Relaxed structures: Ge3Si3N8

A uniaxial stress strained Ge3Si3N8 along [010]. Positive strain is tensile. Indices refer to the conventional cell of the ordered crystal (Pm). On the hexagonal axes of the simpler crystal in which Si and Ge aren't told apart, [010] is of the type <0001>. The atoms and the rest of the lattice relaxed, so that the only stress is the imposed one.

Ge3Si3N8 (Pm), -0.75% uniaxial strain along [010], relaxed in PBEsol (VASP):
{"group": "Pm", "cell": {"a": 7.827, "b": 2.97, "c": 7.855, "beta": 119.72}, "sites": [["Ge", "1a", 0.1669, 0, 0.7616], ["Ge", "1a", 0.597, 0, 0.8289], ["Ge", "1b", 0.4095, 0.5, 0.1769], ["N", "1a", 0.3301, 0, 0.6579], ["N", "1a", 0.3352, 0, 0.0262], ["N", "1a", 0.6949, 0, 0.6568], ["N", "1a", 0.9722, 0, 0.3055], ["N", "1b", 0.0158, 0.5, 0.697], ["N", "1b", 0.2938, 0.5, 0.3331], ["N", "1b", 0.6771, 0.5, 0.3388], ["N", "1b", 0.6832, 0.5, 0.9844], ["Si", "1a", 0.229, 0, 0.4052], ["Si", "1b", 0.7629, 0.5, 0.5885], ["Si", "1b", 0.8322, 0.5, 0.2393]]}

Ge3Si3N8 (Pm), -1.5% uniaxial strain along [010], relaxed in PBEsol (VASP):
{"group": "Pm", "cell": {"a": 7.84, "b": 2.948, "c": 7.865, "beta": 119.72}, "sites": [["Ge", "1a", 0.1671, 0, 0.7614], ["Ge", "1a", 0.5965, 0, 0.8287], ["Ge", "1b", 0.4101, 0.5, 0.1771], ["N", "1a", 0.33, 0, 0.6578], ["N", "1a", 0.3354, 0, 0.0255], ["N", "1a", 0.6941, 0, 0.6568], ["N", "1a", 0.9729, 0, 0.3062], ["N", "1b", 0.0151, 0.5, 0.6964], ["N", "1b", 0.2943, 0.5, 0.3329], ["N", "1b", 0.6772, 0.5, 0.3389], ["N", "1b", 0.6831, 0.5, 0.985], ["Si", "1a", 0.2292, 0, 0.4054], ["Si", "1b", 0.7627, 0.5, 0.5882], ["Si", "1b", 0.8321, 0.5, 0.2396]]}

Ge3Si3N8 (Pm), -2.25% uniaxial strain along [010], relaxed in PBEsol (VASP):
{"group": "Pm", "cell": {"a": 7.853, "b": 2.925, "c": 7.875, "beta": 119.71}, "sites": [["Ge", "1a", 0.1673, 0, 0.7612], ["Ge", "1a", 0.596, 0, 0.8285], ["Ge", "1b", 0.4106, 0.5, 0.1774], ["N", "1a", 0.33, 0, 0.6577], ["N", "1a", 0.3357, 0, 0.0247], ["N", "1a", 0.6933, 0, 0.6569], ["N", "1a", 0.9736, 0, 0.3069], ["N", "1b", 0.0144, 0.5, 0.6957], ["N", "1b", 0.2948, 0.5, 0.3326], ["N", "1b", 0.6773, 0.5, 0.3391], ["N", "1b", 0.6831, 0.5, 0.9857], ["Si", "1a", 0.2293, 0, 0.4056], ["Si", "1b", 0.7626, 0.5, 0.588], ["Si", "1b", 0.832, 0.5, 0.2398]]}

Ge3Si3N8 (Pm), -2.25% uniaxial strain along [010], other dimensions held, relaxed in PBEsol (VASP):
{"group": "Pm", "cell": {"a": 7.814, "b": 2.925, "c": 7.844, "beta": 119.72}, "sites": [["Ge", "1a", 0.1665, 0, 0.7605], ["Ge", "1a", 0.5963, 0, 0.8295], ["Ge", "1b", 0.4103, 0.5, 0.1764], ["N", "1a", 0.3301, 0, 0.6578], ["N", "1a", 0.336, 0, 0.0241], ["N", "1a", 0.6924, 0, 0.6565], ["N", "1a", 0.974, 0, 0.3076], ["N", "1b", 0.0139, 0.5, 0.6961], ["N", "1b", 0.2949, 0.5, 0.3322], ["N", "1b", 0.6771, 0.5, 0.339], ["N", "1b", 0.6841, 0.5, 0.9863], ["Si", "1a", 0.2301, 0, 0.4056], ["Si", "1b", 0.7615, 0.5, 0.5879], ["Si", "1b", 0.8328, 0.5, 0.2406]]}
